Relaxed structures: Ga4PAs2Sb

In Ga4PAs2Sb, one P atom in 4 was replaced by C, Ge or Se. All runs used one cell of 32 atoms, in which the atoms and the lattice relaxed.

Ga4PAs2Sb (Amm2), relaxed in vdW-DF3-opt1 (Quantum ESPRESSO):
{"group": "Amm2", "cell": {"a": 4.054, "b": 8.137, "c": 11.474}, "sites": [["As", "4d", 0, 0.2495, 0.6252], ["Ga", "2a", 0, 0, 0.0102], ["Ga", "2a", 0, 0, 0.4943], ["Ga", "4e", 0.5, 0.2357, 0.2484], ["P", "2b", 0.5, 0, 0.3741], ["Sb", "2b", 0.5, 0, 0.8742]]}

Ga4PAs2Sb (Amm2), relaxed in r2SCAN+SOC (our DFT code):
{"group": "Amm2", "cell": {"a": 4.053, "b": 8.123, "c": 11.461}, "sites": [["As", "4d", 0, 0.2497, 0.6252], ["Ga", "2a", 0, 0, 0.0102], ["Ga", "2a", 0, 0, 0.4944], ["Ga", "4e", 0.5, 0.2361, 0.2481], ["P", "2b", 0.5, 0, 0.3739], ["Sb", "2b", 0.5, 0, 0.8747]]}

Ga4PAs2Sb (Amm2), relaxed in HSE06 (our DFT code):
{"group": "Amm2", "cell": {"a": 4.062, "b": 8.135, "c": 11.496}, "sites": [["As", "4d", 0, 0.2497, 0.6252], ["Ga", "2a", 0, 0, 0.01], ["Ga", "2a", 0, 0, 0.4945], ["Ga", "4e", 0.5, 0.236, 0.2481], ["P", "2b", 0.5, 0, 0.3741], ["Sb", "2b", 0.5, 0, 0.8746]]}

C substituting for P in Ga4PAs2Sb (Amm2), 1 in 4, relaxed in r2SCAN (our DFT code):
{"group": "Imm2", "cell": {"a": 8.082, "b": 15.868, "c": 11.405}, "sites": [["As", "8e", 0.2433, 0.377, 0.6193], ["As", "8e", 0.2484, 0.3777, 0.1305], ["C", "2b", 0, 0.5, 0.3729], ["Ga", "4c", 0.2045, 0.5, 0.2669], ["Ga", "4c", 0.2337, 0, 0.2476], ["Ga", "4d", 0, 0.1221, 0.0135], ["Ga", "4d", 0, 0.1253, 0.499], ["Ga", "4d", 0, 0.3743, 0.0152], ["Ga", "4d", 0, 0.392, 0.4752], ["Ga", "8e", 0.2342, 0.248, 0.2463], ["P", "2a", 0, 0, 0.3753], ["P", "4d", 0, 0.2518, 0.374], ["Sb", "2a", 0, 0, 0.8663], ["Sb", "2b", 0, 0.5, 0.8732], ["Sb", "4d", 0, 0.2494, 0.8726]]}

C substituting for P in Ga4PAs2Sb (Amm2), 1 in 4, relaxed in PBEsol (our DFT code):
{"group": "Imm2", "cell": {"a": 8.067, "b": 15.804, "c": 11.376}, "sites": [["As", "8e", 0.2422, 0.3769, 0.6189], ["As", "8e", 0.249, 0.3781, 0.1307], ["C", "2b", 0, 0.5, 0.3731], ["Ga", "4c", 0.2037, 0.5, 0.2672], ["Ga", "4c", 0.2336, 0, 0.2476], ["Ga", "4d", 0, 0.1216, 0.0138], ["Ga", "4d", 0, 0.1252, 0.499], ["Ga", "4d", 0, 0.3741, 0.0155], ["Ga", "4d", 0, 0.3921, 0.4748], ["Ga", "8e", 0.2339, 0.248, 0.2465], ["P", "2a", 0, 0, 0.3753], ["P", "4d", 0, 0.2519, 0.3743], ["Sb", "2a", 0, 0, 0.8649], ["Sb", "2b", 0, 0.5, 0.873], ["Sb", "4d", 0, 0.2492, 0.8725]]}

C substituting for P in Ga4PAs2Sb (Amm2), 1 in 4, relaxed in vdW-DF3-opt1 (Quantum ESPRESSO):
{"group": "Imm2", "cell": {"a": 8.094, "b": 15.857, "c": 11.422}, "sites": [["As", "8e", 0.2421, 0.3769, 0.6189], ["As", "8e", 0.2489, 0.3781, 0.1307], ["C", "2b", 0, 0.5, 0.3731], ["Ga", "4c", 0.2038, 0.5, 0.2673], ["Ga", "4c", 0.2338, 0, 0.2478], ["Ga", "4d", 0, 0.1216, 0.0139], ["Ga", "4d", 0, 0.1252, 0.4987], ["Ga", "4d", 0, 0.3741, 0.0153], ["Ga", "4d", 0, 0.392, 0.4747], ["Ga", "8e", 0.2341, 0.2481, 0.2467], ["P", "2a", 0, 0, 0.375], ["P", "4d", 0, 0.2519, 0.3742], ["Sb", "2a", 0, 0, 0.8652], ["Sb", "2b", 0, 0.5, 0.873], ["Sb", "4d", 0, 0.2491, 0.8726]]}

C substituting for P in Ga4PAs2Sb (Amm2), 1 in 4, relaxed in r2SCAN+SOC (our DFT code):
{"group": "Imm2", "cell": {"a": 8.084, "b": 15.868, "c": 11.398}, "sites": [["As", "8e", 0.2434, 0.377, 0.6192], ["As", "8e", 0.2484, 0.3777, 0.1305], ["C", "2b", 0, 0.5, 0.373], ["Ga", "4c", 0.2044, 0.5, 0.2669], ["Ga", "4c", 0.2336, 0, 0.2476], ["Ga", "4d", 0, 0.1222, 0.0134], ["Ga", "4d", 0, 0.1253, 0.4991], ["Ga", "4d", 0, 0.3743, 0.0152], ["Ga", "4d", 0, 0.3921, 0.4753], ["Ga", "8e", 0.2341, 0.248, 0.2464], ["P", "2a", 0, 0, 0.3754], ["P", "4d", 0, 0.2518, 0.374], ["Sb", "2a", 0, 0, 0.8663], ["Sb", "2b", 0, 0.5, 0.873], ["Sb", "4d", 0, 0.2495, 0.8725]]}

C substituting for P in Ga4PAs2Sb (Amm2), 1 in 4, relaxed in HSE06 (our DFT code):
{"group": "Imm2", "cell": {"a": 8.095, "b": 15.866, "c": 11.452}, "sites": [["As", "8e", 0.2428, 0.377, 0.6192], ["As", "8e", 0.2487, 0.3778, 0.1305], ["C", "2b", 0, 0.5, 0.373], ["Ga", "4c", 0.204, 0.5, 0.267], ["Ga", "4c", 0.2337, 0, 0.2476], ["Ga", "4d", 0, 0.1219, 0.014], ["Ga", "4d", 0, 0.1253, 0.4989], ["Ga", "4d", 0, 0.3742, 0.0155], ["Ga", "4d", 0, 0.3922, 0.4748], ["Ga", "8e", 0.2341, 0.248, 0.2464], ["P", "2a", 0, 0, 0.3754], ["P", "4d", 0, 0.2518, 0.3741], ["Sb", "2a", 0, 0, 0.8658], ["Sb", "2b", 0, 0.5, 0.8729], ["Sb", "4d", 0, 0.2493, 0.8724]]}

Ge substituting for P in Ga4PAs2Sb (Amm2), 1 in 4, relaxed in r2SCAN (our DFT code):
{"group": "Imm2", "cell": {"a": 8.082, "b": 16.243, "c": 11.571}, "sites": [["As", "8e", 0.2469, 0.1257, 0.6232], ["As", "8e", 0.2499, 0.3737, 0.6279], ["Ga", "4c", 0.2345, 0.5, 0.2411], ["Ga", "4c", 0.2351, 0, 0.2477], ["Ga", "4d", 0, 0.1249, 0.012], ["Ga", "4d", 0, 0.1257, 0.4905], ["Ga", "4d", 0, 0.3736, 0.4969], ["Ga", "4d", 0, 0.3745, 0.0098], ["Ga", "8e", 0.2338, 0.2508, 0.2493], ["Ge", "2b", 0, 0.5, 0.379], ["P", "2a", 0, 0, 0.3739], ["P", "4d", 0, 0.2504, 0.3756], ["Sb", "2a", 0, 0, 0.8744], ["Sb", "2b", 0, 0.5, 0.8748], ["Sb", "4d", 0, 0.2491, 0.8745]]}

Ge substituting for P in Ga4PAs2Sb (Amm2), 1 in 4, relaxed in PBEsol (our DFT code):
{"group": "Imm2", "cell": {"a": 8.063, "b": 16.198, "c": 11.548}, "sites": [["As", "8e", 0.2462, 0.1258, 0.6231], ["As", "8e", 0.2496, 0.3736, 0.628], ["Ga", "4c", 0.2341, 0.5, 0.2411], ["Ga", "4c", 0.2349, 0, 0.2477], ["Ga", "4d", 0, 0.1248, 0.012], ["Ga", "4d", 0, 0.1257, 0.4899], ["Ga", "4d", 0, 0.3733, 0.497], ["Ga", "4d", 0, 0.3745, 0.0101], ["Ga", "8e", 0.2334, 0.2509, 0.2494], ["Ge", "2b", 0, 0.5, 0.3793], ["P", "2a", 0, 0, 0.374], ["P", "4d", 0, 0.2505, 0.3758], ["Sb", "2a", 0, 0, 0.8739], ["Sb", "2b", 0, 0.5, 0.8747], ["Sb", "4d", 0, 0.2491, 0.8743]]}

Ge substituting for P in Ga4PAs2Sb (Amm2), 1 in 4, relaxed in vdW-DF3-opt1 (Quantum ESPRESSO):
{"group": "Imm2", "cell": {"a": 8.086, "b": 16.255, "c": 11.572}, "sites": [["As", "8e", 0.2464, 0.1257, 0.6232], ["As", "8e", 0.2496, 0.3737, 0.6279], ["Ga", "4c", 0.234, 0.5, 0.2418], ["Ga", "4c", 0.2352, 0, 0.2478], ["Ga", "4d", 0, 0.1247, 0.0116], ["Ga", "4d", 0, 0.1257, 0.49], ["Ga", "4d", 0, 0.3737, 0.4966], ["Ga", "4d", 0, 0.3744, 0.0097], ["Ga", "8e", 0.2337, 0.2509, 0.2496], ["Ge", "2b", 0, 0.5, 0.3791], ["P", "2a", 0, 0, 0.374], ["P", "4d", 0, 0.2506, 0.3757], ["Sb", "2a", 0, 0, 0.874], ["Sb", "2b", 0, 0.5, 0.8748], ["Sb", "4d", 0, 0.2491, 0.8745]]}

Ge substituting for P in Ga4PAs2Sb (Amm2), 1 in 4, relaxed in r2SCAN+SOC (our DFT code):
{"group": "Imm2", "cell": {"a": 8.093, "b": 16.213, "c": 11.573}, "sites": [["As", "8e", 0.2467, 0.1256, 0.6231], ["As", "8e", 0.2498, 0.3737, 0.6278], ["Ga", "4c", 0.2344, 0.5, 0.242], ["Ga", "4c", 0.2349, 0, 0.2477], ["Ga", "4d", 0, 0.1248, 0.0124], ["Ga", "4d", 0, 0.1258, 0.4905], ["Ga", "4d", 0, 0.3739, 0.4966], ["Ga", "4d", 0, 0.3745, 0.0104], ["Ga", "8e", 0.2336, 0.2509, 0.2493], ["Ge", "2b", 0, 0.5, 0.3782], ["P", "2a", 0, 0, 0.3739], ["P", "4d", 0, 0.2504, 0.3755], ["Sb", "2a", 0, 0, 0.8739], ["Sb", "2b", 0, 0.5, 0.8746], ["Sb", "4d", 0, 0.2492, 0.8743]]}

Se substituting for P in Ga4PAs2Sb (Amm2), 1 in 4, relaxed in r2SCAN (our DFT code):
{"group": "Imm2", "cell": {"a": 8.16, "b": 16.341, "c": 11.554}, "sites": [["As", "8e", 0.2471, 0.1254, 0.1278], ["As", "8e", 0.2488, 0.1264, 0.6228], ["Ga", "4c", 0.2347, 0, 0.2492], ["Ga", "4c", 0.2494, 0.5, 0.2385], ["Ga", "4d", 0, 0.1249, 0.4919], ["Ga", "4d", 0, 0.1265, 0.0102], ["Ga", "4d", 0, 0.3664, 0.5042], ["Ga", "4d", 0, 0.3753, 0.0091], ["Ga", "8e", 0.235, 0.2507, 0.249], ["P", "2a", 0, 0, 0.3741], ["P", "4d", 0, 0.2495, 0.3737], ["Sb", "2a", 0, 0, 0.8773], ["Sb", "2b", 0, 0.5, 0.8741], ["Sb", "4d", 0, 0.2502, 0.8743], ["Se", "2b", 0, 0.5, 0.3736]]}

Se substituting for P in Ga4PAs2Sb (Amm2), 1 in 4, relaxed in PBEsol (our DFT code):
{"group": "Imm2", "cell": {"a": 8.147, "b": 16.295, "c": 11.52}, "sites": [["As", "8e", 0.2475, 0.1254, 0.1276], ["As", "8e", 0.2485, 0.1265, 0.6228], ["Ga", "4c", 0.2344, 0, 0.2493], ["Ga", "4c", 0.2491, 0.5, 0.2389], ["Ga", "4d", 0, 0.1248, 0.4919], ["Ga", "4d", 0, 0.1266, 0.0102], ["Ga", "4d", 0, 0.3664, 0.5039], ["Ga", "4d", 0, 0.3754, 0.0093], ["Ga", "8e", 0.2348, 0.2506, 0.249], ["P", "2a", 0, 0, 0.3742], ["P", "4d", 0, 0.2493, 0.3737], ["Sb", "2a", 0, 0, 0.8775], ["Sb", "2b", 0, 0.5, 0.8739], ["Sb", "4d", 0, 0.2504, 0.874], ["Se", "2b", 0, 0.5, 0.3741]]}

Se substituting for P in Ga4PAs2Sb (Amm2), 1 in 4, relaxed in vdW-DF3-opt1 (Quantum ESPRESSO):
{"group": "Imm2", "cell": {"a": 8.175, "b": 16.345, "c": 11.554}, "sites": [["As", "8e", 0.2472, 0.1254, 0.1277], ["As", "8e", 0.2486, 0.1265, 0.6227], ["Ga", "4c", 0.2346, 0, 0.2495], ["Ga", "4c", 0.2495, 0.5, 0.2391], ["Ga", "4d", 0, 0.1248, 0.4919], ["Ga", "4d", 0, 0.1267, 0.0098], ["Ga", "4d", 0, 0.3664, 0.504], ["Ga", "4d", 0, 0.3754, 0.0088], ["Ga", "8e", 0.2351, 0.2506, 0.2493], ["P", "2a", 0, 0, 0.3742], ["P", "4d", 0, 0.2493, 0.3736], ["Sb", "2a", 0, 0, 0.8776], ["Sb", "2b", 0, 0.5, 0.8738], ["Sb", "4d", 0, 0.2504, 0.874], ["Se", "2b", 0, 0.5, 0.374]]}

Se substituting for P in Ga4PAs2Sb (Amm2), 1 in 4, relaxed in r2SCAN+SOC (our DFT code):
{"group": "Imm2", "cell": {"a": 8.16, "b": 16.34, "c": 11.554}, "sites": [["As", "8e", 0.2471, 0.1254, 0.1278], ["As", "8e", 0.2488, 0.1264, 0.6228], ["Ga", "4c", 0.2347, 0, 0.2492], ["Ga", "4c", 0.2494, 0.5, 0.2385], ["Ga", "4d", 0, 0.1249, 0.4918], ["Ga", "4d", 0, 0.1264, 0.0102], ["Ga", "4d", 0, 0.3664, 0.5042], ["Ga", "4d", 0, 0.3753, 0.0091], ["Ga", "8e", 0.235, 0.2507, 0.249], ["P", "2a", 0, 0, 0.3741], ["P", "4d", 0, 0.2495, 0.3737], ["Sb", "2a", 0, 0, 0.8773], ["Sb", "2b", 0, 0.5, 0.8742], ["Sb", "4d", 0, 0.2502, 0.8743], ["Se", "2b", 0, 0.5, 0.3736]]}

Se substituting for P in Ga4PAs2Sb (Amm2), 1 in 4, relaxed in HSE06 (our DFT code):
{"group": "Imm2", "cell": {"a": 8.186, "b": 16.356, "c": 11.595}, "sites": [["As", "8e", 0.2469, 0.1254, 0.1273], ["As", "8e", 0.2492, 0.1263, 0.623], ["Ga", "4c", 0.2344, 0, 0.2491], ["Ga", "4c", 0.2488, 0.5, 0.2393], ["Ga", "4d", 0, 0.1248, 0.4928], ["Ga", "4d", 0, 0.1266, 0.0095], ["Ga", "4d", 0, 0.366, 0.5047], ["Ga", "4d", 0, 0.3755, 0.0089], ["Ga", "8e", 0.2347, 0.2506, 0.249], ["P", "2a", 0, 0, 0.3743], ["P", "4d", 0, 0.2492, 0.3737], ["Sb", "2a", 0, 0, 0.8768], ["Sb", "2b", 0, 0.5, 0.8736], ["Sb", "4d", 0, 0.2505, 0.8737], ["Se", "2b", 0, 0.5, 0.3744]]}
